Relaxed structures: Al3B3P4As2

In Al3B3P4As2, one B atom in 6 (next to 1 As and 3 P) was replaced by Ga or In. All runs used one cell of 24 atoms, in which the atoms and the lattice relaxed.

Al3B3P4As2 (Cm), relaxed in HSE06:
{"group": "Cm", "cell": {"a": 18.95, "b": 3.567, "c": 6.221, "beta": 108.8}, "sites": [["Al", "2a", 0.1613, 0, 0.8161], ["Al", "2a", 0.1613, 0.5, 0.3357], ["Al", "2a", 0.3338, 0.5, 0.1763], ["As", "2a", 0.2285, 0, 0.5562], ["As", "2a", 0.3818, 0.5, 0.8604], ["B", "2a", 0.3461, 0, 0.6693], ["B", "2a", 0.493, 0, 0.4987], ["B", "2a", 0.4976, 0.5, 0.9947], ["P", "2a", 0.0279, 0.5, 0.1999], ["P", "2a", 0.03, 0, 0.6923], ["P", "2a", 0.2051, 0.5, 0.0398], ["P", "2a", 0.3835, 0, 0.4107]]}

Al3B3P4As2 (Cm), relaxed in PBEsol:
{"group": "Cm", "cell": {"a": 18.965, "b": 3.556, "c": 6.196, "beta": 108.76}, "sites": [["Al", "2a", 0.1675, 0, 0.825], ["Al", "2a", 0.3389, 0, 0.6612], ["Al", "2a", 0.3393, 0.5, 0.1879], ["As", "2a", 0.1175, 0, 0.1383], ["As", "2a", 0.2697, 0.5, 0.4427], ["B", "2a", 0.0018, 0, 0.004], ["B", "2a", 0.0072, 0.5, 0.5024], ["B", "2a", 0.1528, 0.5, 0.3296], ["P", "2a", 0.1164, 0.5, 0.5897], ["P", "2a", 0.2962, 0, 0.9611], ["P", "2a", 0.4706, 0.5, 0.309], ["P", "2a", 0.4722, 0, 0.7991]]}

Al3B3P4As2 (Cm), relaxed in r2SCAN+D3(BJ)+SOC:
{"group": "Cm", "cell": {"a": 18.901, "b": 3.562, "c": 6.213, "beta": 108.82}, "sites": [["Al", "2a", 0.1614, 0, 0.8165], ["Al", "2a", 0.1614, 0.5, 0.3358], ["Al", "2a", 0.3338, 0.5, 0.176], ["As", "2a", 0.2281, 0, 0.5561], ["As", "2a", 0.3817, 0.5, 0.8608], ["B", "2a", 0.3459, 0, 0.6688], ["B", "2a", 0.493, 0, 0.4987], ["B", "2a", 0.4977, 0.5, 0.9946], ["P", "2a", 0.0283, 0.5, 0.2002], ["P", "2a", 0.0303, 0, 0.6925], ["P", "2a", 0.2052, 0.5, 0.0399], ["P", "2a", 0.3833, 0, 0.4101]]}

Ga substituting for B (next to 1 As and 3 P) in Al3B3P4As2 (Cm), 1 in 6, relaxed in HSE06:
24
Lattice="0.0001 -7.2551 -0.0004 2.1487 3.6272 -5.9555 7.4492 -1.8135 5.9295" pbc="T T T"
P 1.949 0.001 -3.773
P 1.943 -3.629 -3.577
Al 4.173 0 -2.966
Al 4.2 -3.626 -2.899
P 0.938 -5.275 -0.945
P 0.925 -1.983 -0.945
As 7.336 -5.449 -0.639
As 4.619 -3.595 -0.569
As 7.525 -1.816 -0.601
As 4.525 -0.021 -0.614
Al 3.167 -5.397 -0.087
Al 3.118 -1.848 -0.079
Ga 0.032 -0.001 0.012
B 6.574 -3.615 0.139
B 6.522 -0.018 0.12
P 6.604 -3.637 2.114
P 6.587 0.006 2.103
P 3.127 -5.446 2.186
P 3.124 -1.806 2.187
B 8.421 -7.205 2.889
Al 5.347 -5.442 2.904
B 8.426 -3.681 2.899
Al 5.35 -1.817 2.892
B 7.418 -5.439 5.866

Ga substituting for B (next to 1 As and 3 P) in Al3B3P4As2 (Cm), 1 in 6, relaxed in PBEsol:
24
Lattice="-0.0002 -7.2338 -0.0001 2.1423 3.6169 -5.9382 7.449 -1.8081 5.9203" pbc="T T T"
P 1.936 0.002 -3.76
P 1.929 -3.619 -3.562
Al 4.182 -3.615 -2.873
Al 4.158 0.001 -2.947
P 0.933 -5.257 -0.948
P 0.92 -1.98 -0.947
As 7.339 -5.434 -0.63
As 7.527 -1.81 -0.591
As 4.54 -0.02 -0.602
As 4.636 -3.58 -0.548
Al 3.165 -5.379 -0.1
Al 3.114 -1.84 -0.088
Ga 0.044 -0.002 0.016
B 6.585 -3.605 0.148
B 6.528 -0.019 0.129
P 6.605 -3.628 2.114
P 6.587 0.007 2.102
P 3.112 -5.433 2.174
P 3.114 -1.798 2.18
B 8.412 -7.186 2.887
Al 5.331 -5.426 2.897
B 8.419 -3.668 2.899
Al 5.341 -1.812 2.883
B 7.423 -5.423 5.859

Ga substituting for B (next to 1 As and 3 P) in Al3B3P4As2 (Cm), 1 in 6, relaxed in r2SCAN:
24
Lattice="0.0003 -7.2752 -0.0003 2.1527 3.6373 -5.9697 7.4545 -1.8189 5.9403" pbc="T T T"
P 1.96 0.002 -3.78
P 1.952 -3.639 -3.591
Al 4.183 0 -2.976
Al 4.21 -3.636 -2.913
P 0.941 -5.295 -0.941
P 0.929 -1.982 -0.941
As 7.347 -5.464 -0.646
As 4.611 -3.606 -0.58
As 7.531 -1.821 -0.609
As 4.521 -0.02 -0.623
Al 3.172 -5.415 -0.082
Al 3.126 -1.85 -0.074
Ga 0.029 -0.002 0.012
B 6.571 -3.627 0.136
B 6.524 -0.016 0.119
P 6.605 -3.648 2.117
P 6.59 0.006 2.107
P 3.133 -5.461 2.193
P 3.131 -1.812 2.194
B 8.428 -7.222 2.893
Al 5.353 -5.458 2.911
B 8.432 -3.695 2.903
Al 5.358 -1.822 2.899
B 7.423 -5.454 5.875

Ga substituting for B (next to 1 As and 3 P) in Al3B3P4As2 (Cm), 1 in 6, relaxed in r2SCAN+D3(BJ)+SOC:
24
Lattice="0.0002 -7.2398 -0.0002 2.1431 3.6197 -5.9431 7.4274 -1.81 5.9161" pbc="T T T"
P 1.949 0.002 -3.761
P 1.942 -3.621 -3.574
Al 4.162 0.001 -2.959
Al 4.19 -3.619 -2.897
P 0.937 -5.27 -0.938
P 0.925 -1.973 -0.938
As 7.322 -5.438 -0.642
As 4.599 -3.589 -0.575
As 7.504 -1.812 -0.606
As 4.508 -0.02 -0.617
Al 3.158 -5.388 -0.085
Al 3.112 -1.842 -0.077
Ga 0.033 -0.002 0.013
B 6.551 -3.609 0.136
B 6.502 -0.016 0.119
P 6.58 -3.63 2.11
P 6.565 0.006 2.1
P 3.119 -5.434 2.182
P 3.117 -1.803 2.183
B 8.396 -7.19 2.883
Al 5.329 -5.431 2.899
B 8.4 -3.674 2.893
Al 5.335 -1.813 2.887
B 7.397 -5.427 5.852

In substituting for B (next to 1 As and 3 P) in Al3B3P4As2 (Cm), 1 in 6, relaxed in HSE06:
24
Lattice="-0.0003 -7.3265 0 2.1778 3.6633 -6.011 7.4513 -1.8313 5.9493" pbc="T T T"
P 1.975 0.004 -3.812
P 1.967 -3.665 -3.53
Al 4.204 0.003 -3.011
Al 4.244 -3.66 -2.92
P 0.989 -5.252 -0.991
P 0.966 -2.077 -0.991
As 7.271 -5.51 -0.693
As 4.641 -3.613 -0.579
As 7.547 -1.837 -0.636
As 4.51 -0.027 -0.641
Al 3.198 -5.431 -0.096
Al 3.126 -1.877 -0.086
In 0.079 0.001 0.02
B 6.586 -3.65 0.123
B 6.514 -0.025 0.1
P 6.617 -3.68 2.109
P 6.595 0.008 2.097
P 3.12 -5.499 2.188
P 3.118 -1.821 2.188
B 8.437 -7.249 2.887
Al 5.351 -5.498 2.906
B 8.441 -3.747 2.901
Al 5.357 -1.837 2.891
B 7.426 -5.492 5.852

In substituting for B (next to 1 As and 3 P) in Al3B3P4As2 (Cm), 1 in 6, relaxed in PBEsol:
24
Lattice="-0.0008 -7.3069 0.001 2.1729 3.6545 -5.9959 7.4457 -1.8268 5.9386" pbc="T T T"
P 1.962 0.006 -3.801
P 1.954 -3.656 -3.515
Al 4.19 0.004 -2.995
Al 4.228 -3.65 -2.897
P 0.984 -5.231 -0.996
P 0.961 -2.079 -0.995
As 7.269 -5.497 -0.686
As 4.653 -3.597 -0.56
As 7.543 -1.833 -0.628
As 4.52 -0.027 -0.629
Al 3.194 -5.412 -0.109
Al 3.118 -1.868 -0.093
In 0.095 0.002 0.023
B 6.594 -3.641 0.131
B 6.516 -0.027 0.106
P 6.615 -3.672 2.106
P 6.591 0.009 2.092
P 3.102 -5.488 2.176
P 3.108 -1.813 2.183
B 8.423 -7.232 2.882
Al 5.333 -5.483 2.898
B 8.43 -3.736 2.898
Al 5.349 -1.834 2.882
B 7.423 -5.478 5.843

In substituting for B (next to 1 As and 3 P) in Al3B3P4As2 (Cm), 1 in 6, relaxed in r2SCAN:
24
Lattice="-0.0002 -7.3511 0.0002 2.1831 3.6757 -6.0277 7.4573 -1.8377 5.9613" pbc="T T T"
P 1.988 0.004 -3.821
P 1.976 -3.677 -3.543
Al 4.216 0.004 -3.024
Al 4.256 -3.672 -2.935
P 0.994 -5.273 -0.99
P 0.972 -2.082 -0.99
As 7.28 -5.528 -0.702
As 4.505 -0.026 -0.651
As 4.634 -3.627 -0.59
As 7.555 -1.844 -0.645
Al 3.203 -5.451 -0.092
Al 3.135 -1.881 -0.083
In 0.077 0.001 0.018
B 6.584 -3.665 0.12
B 6.515 -0.021 0.098
P 6.62 -3.693 2.113
P 6.599 0.009 2.101
P 3.126 -5.517 2.196
P 3.124 -1.827 2.195
B 8.444 -7.266 2.894
Al 5.357 -5.516 2.914
B 8.447 -3.768 2.908
Al 5.365 -1.843 2.899
B 7.435 -5.51 5.856

In substituting for B (next to 1 As and 3 P) in Al3B3P4As2 (Cm), 1 in 6, relaxed in r2SCAN+D3(BJ)+SOC:
24
Lattice="-0.0004 -7.315 0.0003 2.1742 3.6578 -6.0025 7.4289 -1.8287 5.9373" pbc="T T T"
P 1.977 0.005 -3.801
P 1.967 -3.659 -3.526
Al 4.196 0.004 -3.007
Al 4.236 -3.654 -2.92
P 0.99 -5.247 -0.987
P 0.968 -2.071 -0.987
As 7.255 -5.502 -0.699
As 4.621 -3.608 -0.585
As 7.526 -1.835 -0.643
As 4.491 -0.026 -0.645
Al 3.189 -5.423 -0.095
Al 3.121 -1.872 -0.085
In 0.082 0.001 0.021
B 6.564 -3.646 0.12
B 6.493 -0.023 0.098
P 6.594 -3.675 2.105
P 6.572 0.008 2.093
P 3.11 -5.489 2.185
P 3.111 -1.818 2.185
B 8.411 -7.235 2.882
Al 5.332 -5.489 2.901
B 8.415 -3.745 2.897
Al 5.343 -1.835 2.887
B 7.407 -5.483 5.832
